Relaxed structures from a DFT study of Ca on Al's site in Al2O3 (R-3c)

They can include metastable forms and reference structures, such as a clean host or a free molecule. Learned potentials proposed many of the starting structures, and made any amorphous part.

A periodic cell (Al31CaO48, charge -1), relaxed in r2SCAN:
80
Lattice="-4.7595 -8.2436 0 -9.5189 0 0 -4.7595 -2.7479 -8.6638" pbc="T T T"
Al -14.277 -8.245 -8.424
Al -9.509 -8.19 -8.44
Al -11.852 -4.157 -8.441
Al -7.187 -4.144 -8.441
O -13.43 -9.586 -7.567
O -8.422 -9.341 -7.63
O -11.156 -8.369 -7.579
O -15.861 -8.306 -7.568
O -13.538 -6.842 -7.568
O -8.768 -6.718 -7.592
O -10.949 -5.535 -7.592
O -6.208 -5.482 -7.578
O -13.391 -4.524 -7.63
O -8.832 -4.236 -7.591
O -11.184 -2.638 -7.579
O -6.736 -2.626 -7.63
Ca -4.757 -2.751 -7.003
Al -11.896 -6.888 -6.74
Al -7.123 -6.863 -6.739
Al -9.531 -2.741 -6.739
Al -9.517 -5.497 -6.26
Al -16.648 -9.59 -6.245
Al -11.925 -9.627 -6.245
Al -14.255 -5.519 -6.245
O -15.001 -9.727 -5.397
O -12.632 -8.133 -5.398
O -7.861 -8.11 -5.395
O -15.196 -6.877 -5.398
O -10.434 -6.871 -5.414
O -12.607 -5.627 -5.395
O -7.868 -5.606 -5.414
O -10.248 -4.016 -5.414
O -8.083 -2.756 -5.395
O -10.336 -9.678 -5.319
O -5.486 -4.117 -5.319
O -12.727 -2.697 -5.319
Al -14.276 -8.245 -4.567
Al -9.527 -8.247 -4.57
Al -11.893 -4.114 -4.57
Al -7.13 -4.131 -4.571
Al -4.757 -2.749 -4.17
Al -11.897 -6.867 -4.089
Al -7.14 -6.874 -4.089
Al -9.512 -2.751 -4.089
O -8.798 -6.975 -3.257
O -11.156 -5.379 -3.258
O -8.595 -4.136 -3.257
O -3.823 -4.11 -3.251
O -6.401 -2.877 -3.251
O -4.046 -1.259 -3.251
O -10.998 -8.223 -3.209
O -6.212 -8.246 -3.238
O -13.549 -6.984 -3.238
O -6.416 -5.416 -3.21
O -11.136 -2.85 -3.21
O -8.789 -1.259 -3.238
Al -9.517 -5.497 -2.411
Al -4.739 -5.486 -2.417
Al -7.137 -1.397 -2.417
Al -2.396 -1.365 -2.418
Al -14.276 -8.244 -1.915
Al -9.537 -8.244 -1.946
Al -11.886 -4.105 -1.946
Al -7.126 -4.141 -1.946
O -7.898 -8.358 -1.139
O -10.249 -6.755 -1.092
O -12.803 -5.468 -1.139
O -8.062 -5.502 -1.092
O -10.239 -4.236 -1.093
O -5.479 -4.235 -1.088
O -7.85 -2.667 -1.14
O -3.111 -2.633 -1.088
O -5.682 -1.381 -1.088
O -12.641 -8.357 -1.041
O -5.48 -6.775 -1.041
O -10.429 -1.362 -1.041
Al -7.187 -6.883 -0.243
Al -11.882 -6.822 -0.244
Al -9.481 -2.786 -0.244
Al -4.757 -2.749 -0.243

A periodic cell (Al31CaO48, charge +1), relaxed in r2SCAN:
80
Lattice="-4.7595 -8.2436 0 -9.5189 0 0 -4.7595 -2.7479 -8.6638" pbc="T T T"
Al -7.232 -4.127 -8.466
Al -14.266 -8.182 -8.421
Al -9.506 -8.184 -8.442
Al -11.707 -4.073 -8.412
O -8.39 -9.358 -7.658
O -11.054 -2.537 -7.66
O -11.154 -8.367 -7.565
O -15.849 -8.217 -7.599
O -8.74 -6.715 -7.609
O -13.532 -6.612 -7.564
O -10.936 -5.54 -7.595
O -6.115 -5.37 -7.558
O -8.841 -4.25 -7.602
O -6.89 -2.615 -7.627
O -13.448 -9.492 -7.54
Ca -4.918 -2.699 -7.206
O -12.896 -4.1 -6.918
Al -11.876 -6.882 -6.713
Al -7.111 -6.814 -6.734
Al -9.48 -2.727 -6.749
Al -16.565 -9.518 -6.399
Al -9.514 -5.514 -6.269
Al -11.953 -9.612 -6.23
Al -14.26 -5.518 -6.096
O -12.658 -3.089 -5.786
O -15.041 -9.743 -5.399
O -10.311 -9.735 -5.356
O -12.651 -8.154 -5.384
O -7.845 -8.163 -5.421
O -15.207 -6.887 -5.377
O -10.428 -6.899 -5.418
O -7.868 -5.628 -5.421
O -10.23 -4.05 -5.412
O -8.103 -2.752 -5.381
O -12.614 -5.727 -5.297
O -5.532 -4.086 -5.304
Al -9.512 -8.28 -4.614
Al -7.192 -4.155 -4.551
Al -14.296 -8.272 -4.548
Al -11.832 -4.249 -4.539
Al -11.908 -6.93 -4.057
Al -7.149 -6.899 -4.079
Al -9.533 -2.759 -4.1
Al -4.922 -2.787 -4.111
O -4.041 -1.337 -3.351
O -8.805 -7.009 -3.272
O -3.845 -4.1 -3.307
O -11.197 -2.864 -3.283
O -11.003 -8.266 -3.208
O -6.226 -8.265 -3.226
O -13.569 -7.011 -3.202
O -11.167 -5.412 -3.239
O -6.446 -5.419 -3.2
O -8.625 -4.132 -3.228
O -6.488 -2.877 -3.195
O -8.823 -1.28 -3.208
Al -2.441 -1.374 -2.465
Al -9.522 -5.524 -2.422
Al -4.768 -5.489 -2.425
Al -7.181 -1.38 -2.377
Al -9.554 -8.238 -1.964
Al -11.92 -4.113 -1.966
Al -14.296 -8.233 -1.909
Al -7.155 -4.117 -1.902
O -7.916 -8.369 -1.174
O -12.83 -5.46 -1.163
O -10.241 -6.735 -1.125
O -8.087 -5.459 -1.062
O -10.278 -4.239 -1.117
O -5.488 -4.232 -1.095
O -3.093 -2.63 -1.106
O -5.665 -1.393 -1.108
O -12.649 -8.362 -0.994
O -5.501 -6.789 -1.002
O -7.894 -2.594 -0.993
O -10.395 -1.33 -0.965
Al -11.871 -6.792 -0.312
Al -9.583 -2.831 -0.321
Al -4.746 -2.767 -0.251
Al -7.228 -6.862 -0.249

A periodic cell (Al31CaO48, charge +1, atomic moments summing to 1.8 μB), relaxed in r2SCAN:
80
Lattice="-4.7595 -8.2436 0 -9.5189 0 0 -4.7595 -2.7479 -8.6638" pbc="T T T"
Al -14.279 -8.248 -8.481
Al -9.518 -8.161 -8.456
Al -11.823 -4.165 -8.459
Al -7.207 -4.164 -8.458
O -8.394 -9.32 -7.632
O -11.156 -8.374 -7.579
O -8.767 -6.718 -7.593
O -10.951 -5.534 -7.592
O -6.201 -5.479 -7.578
O -13.387 -4.572 -7.627
O -8.83 -4.233 -7.592
O -11.193 -2.636 -7.576
O -6.767 -2.609 -7.633
O -13.418 -9.585 -7.544
O -15.865 -8.314 -7.542
O -13.541 -6.834 -7.54
Ca -4.752 -2.757 -7.001
Al -11.864 -6.883 -6.719
Al -7.142 -6.842 -6.72
Al -9.541 -2.766 -6.719
Al -9.516 -5.497 -6.254
Al -16.619 -9.596 -6.213
Al -11.933 -9.599 -6.219
Al -14.275 -5.543 -6.215
O -14.985 -9.727 -5.393
O -12.636 -8.121 -5.396
O -7.86 -8.118 -5.403
O -15.204 -6.888 -5.394
O -10.432 -6.871 -5.411
O -12.615 -5.627 -5.401
O -7.867 -5.604 -5.411
O -10.249 -4.016 -5.411
O -8.076 -2.751 -5.404
O -10.323 -9.686 -5.334
O -5.492 -4.108 -5.327
O -12.737 -2.707 -5.329
Al -9.517 -8.236 -4.563
Al -11.888 -4.13 -4.567
Al -7.15 -4.127 -4.564
Al -14.276 -8.246 -4.548
Al -11.896 -6.867 -4.078
Al -7.141 -6.875 -4.081
Al -9.513 -2.748 -4.081
Al -4.755 -2.749 -4.137
O -8.795 -6.977 -3.256
O -11.16 -5.376 -3.258
O -8.594 -4.132 -3.257
O -3.823 -4.112 -3.258
O -6.402 -2.875 -3.257
O -4.044 -1.259 -3.258
O -10.996 -8.228 -3.215
O -6.212 -8.243 -3.232
O -13.546 -6.985 -3.232
O -6.409 -5.414 -3.212
O -11.139 -2.843 -3.211
O -8.789 -1.261 -3.234
Al -9.517 -5.497 -2.441
Al -4.731 -5.482 -2.426
Al -7.136 -1.401 -2.426
Al -2.403 -1.359 -2.427
Al -14.276 -8.245 -1.929
Al -9.533 -8.249 -1.949
Al -11.893 -4.106 -1.948
Al -7.125 -4.134 -1.948
O -7.896 -8.349 -1.132
O -10.243 -6.756 -1.091
O -12.798 -5.476 -1.133
O -8.066 -5.495 -1.092
O -10.245 -4.242 -1.091
O -5.479 -4.233 -1.093
O -7.86 -2.668 -1.131
O -3.112 -2.632 -1.095
O -5.681 -1.381 -1.093
O -12.658 -8.373 -1.023
O -5.461 -6.78 -1.024
O -10.436 -1.341 -1.024
Al -11.879 -6.857 -0.29
Al -7.161 -6.861 -0.291
Al -9.519 -2.774 -0.295
Al -4.756 -2.748 -0.251

A periodic cell (Al31CaO48, atomic moments summing to 0.9 μB), relaxed in r2SCAN:
80
Lattice="-4.7595 -8.2436 0 -9.5189 0 0 -4.7595 -2.7479 -8.6638" pbc="T T T"
Al -14.266 -8.249 -8.45
Al -9.512 -8.172 -8.451
Al -11.836 -4.164 -8.445
Al -7.187 -4.157 -8.447
O -13.424 -9.592 -7.559
O -8.396 -9.323 -7.631
O -11.15 -8.375 -7.577
O -13.538 -6.843 -7.558
O -8.761 -6.721 -7.591
O -10.943 -5.538 -7.591
O -6.2 -5.484 -7.576
O -13.386 -4.536 -7.625
O -8.823 -4.239 -7.59
O -11.183 -2.638 -7.575
O -6.738 -2.622 -7.628
O -15.86 -8.317 -7.549
Ca -4.743 -2.748 -7.001
Al -11.881 -6.888 -6.731
Al -7.127 -6.852 -6.725
Al -9.526 -2.756 -6.729
Al -9.512 -5.5 -6.256
Al -16.622 -9.599 -6.22
Al -11.924 -9.616 -6.23
Al -14.253 -5.534 -6.24
O -14.985 -9.73 -5.391
O -12.628 -8.131 -5.395
O -7.854 -8.118 -5.398
O -15.192 -6.883 -5.396
O -10.429 -6.875 -5.413
O -12.605 -5.63 -5.396
O -7.862 -5.608 -5.41
O -10.242 -4.019 -5.412
O -8.072 -2.758 -5.398
O -10.324 -9.686 -5.324
O -5.482 -4.116 -5.322
O -12.725 -2.704 -5.32
Al -14.268 -8.247 -4.556
Al -9.517 -8.245 -4.566
Al -11.884 -4.125 -4.567
Al -7.136 -4.131 -4.565
Al -4.749 -2.747 -4.151
Al -11.89 -6.87 -4.083
Al -7.134 -6.878 -4.083
Al -9.506 -2.752 -4.082
O -8.79 -6.979 -3.256
O -11.152 -5.38 -3.256
O -8.587 -4.137 -3.256
O -3.817 -4.112 -3.255
O -6.395 -2.88 -3.252
O -4.037 -1.261 -3.252
O -10.99 -8.227 -3.21
O -6.205 -8.248 -3.234
O -13.542 -6.987 -3.232
O -6.403 -5.418 -3.211
O -11.131 -2.851 -3.208
O -8.782 -1.263 -3.234
Al -9.51 -5.5 -2.424
Al -4.726 -5.485 -2.422
Al -7.129 -1.402 -2.42
Al -2.392 -1.366 -2.42
Al -9.527 -8.251 -1.946
Al -14.27 -8.25 -1.92
Al -11.881 -4.108 -1.945
Al -7.119 -4.14 -1.945
O -7.889 -8.359 -1.133
O -10.238 -6.758 -1.091
O -12.793 -5.475 -1.134
O -8.055 -5.504 -1.092
O -10.235 -4.243 -1.088
O -5.471 -4.236 -1.091
O -7.846 -2.67 -1.134
O -3.104 -2.636 -1.088
O -5.676 -1.383 -1.087
O -12.642 -8.366 -1.032
O -5.464 -6.782 -1.027
O -10.425 -1.358 -1.031
Al -7.171 -6.878 -0.261
Al -11.871 -6.847 -0.272
Al -9.487 -2.784 -0.259
Al -4.75 -2.749 -0.245

A periodic cell (Al75CaO114, charge -1), relaxed in r2SCAN:
190
Lattice="7.1392 9.6176 4.3319 11.8987 -1.3739 -4.3319 -4.7595 10.9915 -4.3319" pbc="T T T"
O 8.019 7.84 -7.625
O 5.16 9.743 -7.625
O 8.237 11.269 -7.625
Ca 7.139 9.618 -7.014
Al 7.154 6.848 -6.242
Al 4.733 10.989 -6.242
Al 9.529 11.015 -6.242
O 8.799 4.217 -5.406
O 6.213 5.478 -5.414
O 10.983 5.492 -5.421
O 8.808 6.737 -5.4
O 4.023 6.753 -5.413
O 1.644 8.351 -5.421
O 11.178 8.351 -5.414
O 3.809 9.612 -5.4
O 1.631 10.88 -5.406
O 11.186 10.885 -5.414
O 4.017 12.489 -5.414
O 8.799 12.504 -5.4
O 6.216 13.748 -5.413
O 10.986 13.755 -5.406
O 8.789 15.009 -5.421
O 6.408 8.256 -5.32
O 8.683 9.665 -5.32
O 6.325 10.931 -5.32
Al 7.143 4.122 -4.573
Al 11.903 4.14 -4.576
Al 0.013 8.23 -4.576
Al 4.765 8.235 -4.566
Al 9.524 8.253 -4.566
Al 2.378 12.361 -4.573
Al 7.128 12.365 -4.566
Al 11.896 12.369 -4.573
Al 9.501 16.483 -4.576
Al 7.139 9.617 -4.161
Al 11.903 1.432 -4.106
Al 4.762 5.492 -4.094
Al 9.518 5.498 -4.093
Al -2.332 9.585 -4.106
Al 2.381 9.617 -4.093
Al 11.9 9.622 -4.094
Al 4.754 13.738 -4.094
Al 9.517 13.738 -4.093
Al 11.846 17.836 -4.106
O 7.864 2.871 -3.252
O 12.635 2.91 -3.26
O 5.681 4.119 -3.251
O 10.439 4.126 -3.251
O 3.11 5.385 -3.257
O 12.627 5.403 -3.257
O 0.745 6.972 -3.257
O -1.418 8.212 -3.26
O 12.818 8.245 -3.257
O 0.733 9.505 -3.251
O 12.63 11.104 -3.251
O 0.933 12.363 -3.252
O 3.106 13.629 -3.251
O 12.619 13.619 -3.252
O 5.488 15.223 -3.258
O 10.245 15.221 -3.251
O 8.045 16.478 -3.257
O 10.2 17.731 -3.26
O 7.967 0.064 -3.231
O 10.249 1.262 -3.247
O 7.866 5.389 -3.247
O 5.471 6.959 -3.219
O 10.252 6.979 -3.249
O 3.298 8.241 -3.249
O 8.07 8.249 -3.236
O 5.489 9.495 -3.237
O 10.275 9.502 -3.218
O -1.653 11.102 -3.247
O 3.114 11.102 -3.247
O 7.858 11.107 -3.237
O 5.671 12.391 -3.218
O 10.437 12.361 -3.247
O 7.867 13.632 -3.249
O -1.549 13.677 -3.231
O 14.999 15.112 -3.232
O 12.82 16.489 -3.247
Al 9.518 2.746 -2.407
Al 14.29 2.749 -2.415
Al 4.755 2.754 -2.406
Al -2.385 6.859 -2.415
Al 2.386 6.871 -2.41
Al 7.138 6.88 -2.413
Al 11.894 6.875 -2.41
Al -0.002 10.993 -2.407
Al 4.769 10.986 -2.413
Al 9.509 10.986 -2.413
Al 14.275 10.984 -2.406
Al 2.387 15.114 -2.406
Al 7.137 15.107 -2.41
Al 11.9 15.114 -2.407
Al 9.512 19.245 -2.415
Al 4.752 0.005 -1.928
Al 2.39 4.142 -1.945
Al 7.139 4.129 -1.928
Al 11.899 4.126 -1.932
Al 0.003 8.241 -1.932
Al 4.765 8.245 -1.928
Al 9.514 8.248 -1.928
Al 14.256 8.243 -1.945
Al 2.386 12.362 -1.928
Al 7.137 12.36 -1.928
Al 11.892 12.362 -1.928
Al 16.657 12.356 -1.928
Al 0.008 16.491 -1.928
Al 4.771 16.468 -1.945
Al 9.515 16.485 -1.932
O 4.035 1.495 -1.086
O 6.222 2.75 -1.084
O 1.472 2.782 -1.139
O -0.726 4.018 -1.086
O 4.04 4.024 -1.096
O 8.788 4.017 -1.088
O 1.654 5.617 -1.091
O 6.414 5.612 -1.079
O 11.168 5.607 -1.093
O 15.921 5.606 -1.086
O 3.838 6.874 -1.081
O 8.597 6.873 -1.082
O 13.346 6.868 -1.091
O 1.651 8.133 -1.093
O 6.412 8.132 -1.073
O 11.164 8.131 -1.08
O 15.892 8.127 -1.139
O 4.033 9.726 -1.082
O 8.789 9.731 -1.074
O 13.533 9.73 -1.096
O 1.464 10.989 -1.088
O 6.215 10.99 -1.074
O 10.97 10.993 -1.079
O 15.725 10.99 -1.086
O 4.032 12.248 -1.079
O 8.786 12.253 -1.081
O 13.544 12.257 -1.084
O 1.65 13.845 -1.084
O 6.414 13.847 -1.081
O 11.165 13.846 -1.088
O 3.844 15.098 -1.096
O 8.597 15.112 -1.093
O 1.656 16.367 -1.086
O 6.417 16.367 -1.091
O 4.053 17.943 -1.139
O 6.222 19.229 -1.086
Al 9.519 5.498 -0.25
Al 2.399 1.428 -0.24
Al 4.763 5.503 -0.243
Al 2.381 9.615 -0.25
Al 7.139 9.617 -0.238
Al 11.89 9.617 -0.243
Al 16.601 9.608 -0.24
Al 4.764 13.732 -0.243
Al 9.516 13.739 -0.25
Al 2.416 17.817 -0.24
Al 4.793 2.763 0.239
Al 2.381 6.871 0.234
Al 7.143 6.869 0.241
Al 11.896 6.87 0.234
Al 4.757 10.988 0.241
Al 9.516 10.995 0.241
Al 14.247 11.013 0.239
Al 2.376 15.076 0.239
Al 7.139 15.111 0.234
O 5.508 4.25 1.077
O 3.31 5.505 1.082
O 8.065 5.488 1.072
O 5.493 6.771 1.09
O 10.254 6.754 1.067
O 3.102 8.351 1.066
O 7.865 8.358 1.089
O 12.615 8.358 1.082
O 5.685 9.619 1.09
O 10.427 9.616 1.09
O 3.099 10.88 1.072
O 7.867 10.876 1.089
O 12.602 10.889 1.077
O 5.496 12.466 1.09
O 10.252 12.484 1.072
O 3.306 13.713 1.077
O 8.061 13.747 1.067
O 5.492 14.99 1.082
Al 9.515 8.227 1.92
Al 4.746 8.255 1.92
Al 7.155 12.371 1.921
Al 7.139 9.617 2.418
O 6.224 8.251 3.287
O 8.779 9.508 3.287
O 6.413 11.093 3.287

A periodic cell (Al31CaO48, charge -1), relaxed in HSE06:
80
Lattice="-4.7595 -8.2436 0 -9.5189 0 0 -4.7595 -2.7479 -8.6638" pbc="T T T"
Al -14.276 -8.245 -8.42
Al -9.51 -8.193 -8.44
Al -11.854 -4.155 -8.441
Al -7.185 -4.143 -8.44
O -13.428 -9.586 -7.566
O -8.432 -9.356 -7.628
O -11.157 -8.369 -7.576
O -15.861 -8.307 -7.566
O -13.539 -6.84 -7.566
O -8.769 -6.719 -7.593
O -10.95 -5.532 -7.593
O -6.207 -5.481 -7.576
O -13.399 -4.508 -7.628
O -8.83 -4.237 -7.592
O -11.185 -2.637 -7.576
O -6.717 -2.626 -7.628
Ca -4.757 -2.751 -6.997
Al -11.896 -6.886 -6.74
Al -7.123 -6.863 -6.74
Al -9.53 -2.742 -6.74
Al -9.517 -5.497 -6.262
Al -16.648 -9.591 -6.243
Al -11.924 -9.626 -6.244
Al -14.256 -5.518 -6.244
O -15 -9.728 -5.398
O -12.631 -8.132 -5.398
O -7.861 -8.112 -5.396
O -15.197 -6.878 -5.398
O -10.435 -6.871 -5.415
O -12.608 -5.626 -5.396
O -7.867 -5.607 -5.415
O -10.248 -4.016 -5.416
O -8.081 -2.756 -5.396
O -10.33 -9.683 -5.326
O -5.486 -4.11 -5.326
O -12.735 -2.701 -5.325
Al -14.276 -8.245 -4.568
Al -9.529 -8.249 -4.572
Al -11.894 -4.111 -4.572
Al -7.128 -4.132 -4.571
Al -4.757 -2.749 -4.169
Al -11.896 -6.865 -4.09
Al -7.142 -6.874 -4.09
Al -9.511 -2.752 -4.09
O -8.801 -6.976 -3.258
O -11.156 -5.375 -3.259
O -8.593 -4.138 -3.259
O -3.822 -4.109 -3.251
O -6.402 -2.879 -3.251
O -4.047 -1.258 -3.252
O -10.997 -8.223 -3.21
O -6.212 -8.245 -3.24
O -13.549 -6.984 -3.239
O -6.416 -5.415 -3.21
O -11.136 -2.85 -3.209
O -8.789 -1.259 -3.24
Al -9.517 -5.497 -2.409
Al -4.737 -5.486 -2.418
Al -7.137 -1.399 -2.418
Al -2.397 -1.363 -2.418
Al -14.276 -8.245 -1.918
Al -9.538 -8.244 -1.945
Al -11.885 -4.105 -1.945
Al -7.127 -4.142 -1.945
O -7.898 -8.36 -1.138
O -10.251 -6.754 -1.091
O -12.804 -5.468 -1.139
O -8.062 -5.505 -1.091
O -10.237 -4.235 -1.091
O -5.478 -4.237 -1.087
O -7.849 -2.666 -1.14
O -3.11 -2.631 -1.087
O -5.684 -1.382 -1.087
O -12.643 -8.358 -1.041
O -5.477 -6.777 -1.042
O -10.429 -1.359 -1.041
Al -7.184 -6.886 -0.241
Al -11.886 -6.823 -0.241
Al -9.48 -2.783 -0.241
Al -4.757 -2.75 -0.241

A periodic cell (Al31CaO48, net moment 1 μB), relaxed in HSE06:
80
Lattice="-4.7595 -8.2436 0 -9.5189 0 0 -4.7595 -2.7479 -8.6638" pbc="T T T"
Al -14.279 -8.221 -8.474
Al -7.225 -4.188 -8.482
Al -9.484 -8.188 -8.431
Al -11.855 -4.154 -8.433
O -8.427 -9.377 -7.623
O -11.161 -8.385 -7.58
O -15.826 -8.329 -7.564
O -13.536 -6.857 -7.57
O -8.756 -6.723 -7.592
O -10.944 -5.536 -7.594
O -6.211 -5.468 -7.578
O -13.403 -4.499 -7.611
O -8.829 -4.248 -7.59
O -11.169 -2.646 -7.572
O -6.865 -2.57 -7.633
O -13.377 -9.655 -7.514
Ca -4.818 -2.748 -7.037
Al -11.891 -6.877 -6.746
Al -7.109 -6.872 -6.735
Al -9.557 -2.806 -6.689
Al -9.509 -5.521 -6.257
Al -16.654 -9.607 -6.245
Al -14.251 -5.511 -6.232
Al -11.923 -9.577 -6.147
O -14.992 -9.736 -5.401
O -12.645 -8.116 -5.385
O -7.851 -8.116 -5.4
O -15.195 -6.871 -5.4
O -10.439 -6.882 -5.419
O -12.604 -5.629 -5.397
O -7.864 -5.612 -5.411
O -10.242 -4.032 -5.404
O -8.076 -2.755 -5.381
O -10.321 -9.683 -5.33
O -5.498 -4.096 -5.341
O -12.752 -2.714 -5.35
Al -14.289 -8.239 -4.56
Al -9.517 -8.244 -4.572
Al -11.9 -4.113 -4.581
Al -7.128 -4.138 -4.565
Al -4.756 -2.753 -4.174
Al -11.896 -6.86 -4.081
Al -7.139 -6.87 -4.093
Al -9.506 -2.749 -4.068
O -8.796 -6.975 -3.259
O -11.156 -5.371 -3.257
O -8.587 -4.136 -3.253
O -3.818 -4.108 -3.259
O -6.398 -2.876 -3.25
O -4.048 -1.254 -3.262
O -10.995 -8.22 -3.209
O -6.207 -8.242 -3.238
O -13.548 -6.983 -3.234
O -6.411 -5.417 -3.202
O -11.137 -2.841 -3.21
O -8.789 -1.257 -3.229
Al -9.519 -5.495 -2.434
Al -4.725 -5.478 -2.427
Al -7.129 -1.395 -2.412
Al -2.405 -1.356 -2.445
Al -11.884 -4.105 -1.951
Al -7.12 -4.124 -1.951
Al -14.257 -8.25 -1.923
Al -9.54 -8.245 -1.949
O -7.891 -8.347 -1.146
O -10.232 -6.75 -1.079
O -12.796 -5.467 -1.134
O -8.063 -5.496 -1.092
O -5.476 -4.252 -1.084
O -10.233 -4.221 -1.097
O -7.848 -2.662 -1.133
O -3.122 -2.629 -1.102
O -5.681 -1.382 -1.086
O -12.634 -8.36 -1.036
O -5.45 -6.791 -1.03
O -10.437 -1.329 -0.999
Al -7.126 -6.836 -0.346
Al -11.879 -6.833 -0.24
Al -9.474 -2.771 -0.235
Al -4.774 -2.759 -0.246

A periodic cell (Al31CaO48, charge +1), relaxed in HSE06:
80
Lattice="-4.7595 -8.2436 0 -9.5189 0 0 -4.7595 -2.7479 -8.6638" pbc="T T T"
Al -7.228 -4.125 -8.467
Al -14.263 -8.182 -8.416
Al -9.506 -8.183 -8.442
Al -11.709 -4.069 -8.408
O -8.396 -9.37 -7.659
O -11.05 -2.532 -7.661
O -11.152 -8.366 -7.562
O -15.848 -8.217 -7.595
O -8.741 -6.715 -7.609
O -13.534 -6.612 -7.561
O -10.935 -5.537 -7.594
O -6.115 -5.37 -7.556
O -8.838 -4.247 -7.603
O -6.86 -2.616 -7.625
O -13.442 -9.492 -7.539
Ca -4.91 -2.69 -7.198
O -12.906 -4.073 -6.91
Al -11.877 -6.881 -6.715
Al -7.112 -6.812 -6.735
Al -9.476 -2.726 -6.748
Al -16.56 -9.515 -6.404
Al -9.515 -5.514 -6.27
Al -11.947 -9.612 -6.226
Al -14.265 -5.52 -6.093
O -12.663 -3.106 -5.81
O -15.039 -9.743 -5.401
O -10.303 -9.742 -5.364
O -12.651 -8.156 -5.384
O -7.844 -8.166 -5.425
O -15.209 -6.889 -5.376
O -10.43 -6.9 -5.42
O -7.869 -5.631 -5.421
O -10.23 -4.049 -5.412
O -8.102 -2.753 -5.381
O -12.617 -5.728 -5.298
O -5.534 -4.084 -5.306
Al -9.513 -8.285 -4.618
Al -7.192 -4.159 -4.551
Al -14.296 -8.273 -4.548
Al -11.834 -4.248 -4.542
Al -11.909 -6.932 -4.058
Al -7.151 -6.9 -4.08
Al -9.534 -2.761 -4.1
Al -4.924 -2.788 -4.112
O -4.044 -1.336 -3.352
O -8.808 -7.011 -3.273
O -3.846 -4.1 -3.307
O -11.198 -2.862 -3.282
O -11.004 -8.269 -3.206
O -6.228 -8.266 -3.228
O -13.571 -7.013 -3.204
O -11.169 -5.41 -3.242
O -6.449 -5.42 -3.198
O -8.623 -4.135 -3.23
O -6.486 -2.878 -3.193
O -8.824 -1.279 -3.209
Al -2.445 -1.372 -2.467
Al -9.524 -5.524 -2.423
Al -4.768 -5.49 -2.426
Al -7.185 -1.381 -2.374
Al -9.555 -8.238 -1.964
Al -11.922 -4.111 -1.969
Al -14.298 -8.234 -1.912
Al -7.155 -4.118 -1.901
O -7.916 -8.368 -1.173
O -12.832 -5.459 -1.165
O -10.242 -6.734 -1.125
O -8.087 -5.462 -1.06
O -10.276 -4.237 -1.116
O -5.487 -4.234 -1.093
O -3.093 -2.628 -1.106
O -5.669 -1.392 -1.103
O -12.652 -8.363 -0.991
O -5.498 -6.791 -1
O -7.895 -2.596 -0.992
O -10.393 -1.325 -0.959
Al -11.876 -6.793 -0.317
Al -9.583 -2.827 -0.318
Al -7.224 -6.863 -0.244
Al -4.746 -2.766 -0.248

A periodic cell (Al31CaO48, net moment 1 μB), relaxed in HSE06:
80
Lattice="-4.7595 -8.2436 0 -9.5189 0 0 -4.7595 -2.7479 -8.6638" pbc="T T T"
Al -14.248 -8.259 -8.47
Al -9.524 -8.134 -8.483
Al -11.857 -4.182 -8.432
Al -7.173 -4.141 -8.431
O -13.44 -9.582 -7.567
O -8.3 -9.255 -7.639
O -11.136 -8.371 -7.575
O -13.571 -6.86 -7.561
O -8.774 -6.715 -7.587
O -10.954 -5.544 -7.591
O -6.216 -5.496 -7.573
O -13.415 -4.504 -7.626
O -8.826 -4.241 -7.592
O -11.192 -2.631 -7.575
O -6.691 -2.626 -7.616
O -15.947 -8.315 -7.51
Ca -4.714 -2.7 -7.028
Al -11.903 -6.896 -6.734
Al -7.162 -6.809 -6.683
Al -9.514 -2.752 -6.743
Al -9.535 -5.492 -6.256
Al -11.914 -9.638 -6.234
Al -14.261 -5.511 -6.248
Al -16.592 -9.618 -6.144
O -14.97 -9.728 -5.382
O -12.62 -8.141 -5.4
O -7.858 -8.123 -5.378
O -15.201 -6.885 -5.4
O -10.435 -6.873 -5.411
O -12.61 -5.633 -5.4
O -7.879 -5.608 -5.401
O -10.25 -4.009 -5.419
O -8.076 -2.763 -5.396
O -10.306 -9.678 -5.336
O -5.479 -4.092 -5.348
O -12.727 -2.705 -5.323
Al -14.256 -8.24 -4.555
Al -9.527 -8.246 -4.561
Al -11.889 -4.125 -4.568
Al -7.116 -4.129 -4.579
Al -4.754 -2.751 -4.167
Al -11.889 -6.872 -4.094
Al -7.136 -6.88 -4.067
Al -9.499 -2.756 -4.081
O -11.15 -5.382 -3.261
O -8.582 -4.14 -3.257
O -3.813 -4.113 -3.259
O -6.396 -2.884 -3.255
O -10.992 -8.225 -3.201
O -6.204 -8.249 -3.229
O -13.54 -6.991 -3.236
O -8.794 -6.983 -3.249
O -6.402 -5.42 -3.209
O -11.127 -2.857 -3.205
O -8.779 -1.264 -3.233
O -4.04 -1.266 -3.248
Al -9.507 -5.498 -2.432
Al -4.721 -5.486 -2.441
Al -7.128 -1.412 -2.424
Al -2.39 -1.374 -2.41
Al -9.518 -8.262 -1.951
Al -14.283 -8.262 -1.924
Al -11.879 -4.105 -1.948
Al -7.121 -4.146 -1.949
O -7.886 -8.365 -1.132
O -10.236 -6.76 -1.092
O -12.786 -5.485 -1.146
O -8.047 -5.519 -1.092
O -10.238 -4.258 -1.076
O -5.463 -4.227 -1.099
O -7.844 -2.677 -1.134
O -3.102 -2.635 -1.082
O -5.688 -1.377 -1.081
O -12.658 -8.379 -1.034
O -5.44 -6.784 -1.004
O -10.428 -1.372 -1.039
Al -11.864 -6.904 -0.349
Al -7.164 -6.9 -0.233
Al -9.485 -2.786 -0.241
Al -4.75 -2.73 -0.242
